Relaxed structures: Si4CGe3

A uniaxial stress strained Si4CGe3 along [010]. Positive strain is tensile. Indices refer to the conventional cell of the ordered crystal (Amm2). The atoms and the rest of the lattice relaxed, so that the only stress is the imposed one.

Si4CGe3 (Amm2), -1.6% uniaxial strain along [010], relaxed in PBEsol (GPAW):
{"group": "Amm2", "cell": {"a": 3.717, "b": 7.353, "c": 10.601}, "sites": [["C", "2b", 0.5, 0, 0.8727], ["Ge", "2b", 0.5, 0, 0.3716], ["Ge", "4d", 0, 0.247, 0.1269], ["Si", "2a", 0, 0, 0.5005], ["Si", "2a", 0, 0, 0.974], ["Si", "4e", 0.5, 0.2181, 0.7637]]}

Si4CGe3 (Amm2), -0.8% uniaxial strain along [010], relaxed in PBEsol (GPAW):
{"group": "Amm2", "cell": {"a": 3.714, "b": 7.413, "c": 10.569}, "sites": [["C", "2b", 0.5, 0, 0.873], ["Ge", "2b", 0.5, 0, 0.3707], ["Ge", "4d", 0, 0.2477, 0.1266], ["Si", "2a", 0, 0, 0.5005], ["Si", "2a", 0, 0, 0.9746], ["Si", "4e", 0.5, 0.2177, 0.764]]}

Si4CGe3 (Amm2), +0.8% uniaxial strain along [010], relaxed in PBEsol (GPAW):
{"group": "Amm2", "cell": {"a": 3.707, "b": 7.532, "c": 10.5}, "sites": [["C", "2b", 0.5, 0, 0.8732], ["Ge", "2b", 0.5, 0, 0.3692], ["Ge", "4d", 0, 0.2487, 0.1259], ["Si", "2a", 0, 0, 0.5007], ["Si", "2a", 0, 0, 0.9755], ["Si", "4e", 0.5, 0.2172, 0.7648]]}

Si4CGe3 (Amm2), +1.6% uniaxial strain along [010], relaxed in PBEsol (GPAW):
{"group": "Amm2", "cell": {"a": 3.704, "b": 7.592, "c": 10.462}, "sites": [["C", "2b", 0.5, 0, 0.8734], ["Ge", "2b", 0.5, 0, 0.3685], ["Ge", "4d", 0, 0.2492, 0.1256], ["Si", "2a", 0, 0, 0.5008], ["Si", "2a", 0, 0, 0.9759], ["Si", "4e", 0.5, 0.2169, 0.7652]]}

Si4CGe3 (Amm2), +1.6% uniaxial strain along [010], other dimensions held, relaxed in PBEsol (GPAW):
{"group": "Amm2", "cell": {"a": 3.709, "b": 7.592, "c": 10.539}, "sites": [["C", "2b", 0.5, 0, 0.873], ["Ge", "2b", 0.5, 0, 0.369], ["Ge", "4d", 0, 0.2494, 0.1256], ["Si", "2a", 0, 0, 0.5009], ["Si", "2a", 0, 0, 0.9759], ["Si", "4e", 0.5, 0.2172, 0.765]]}
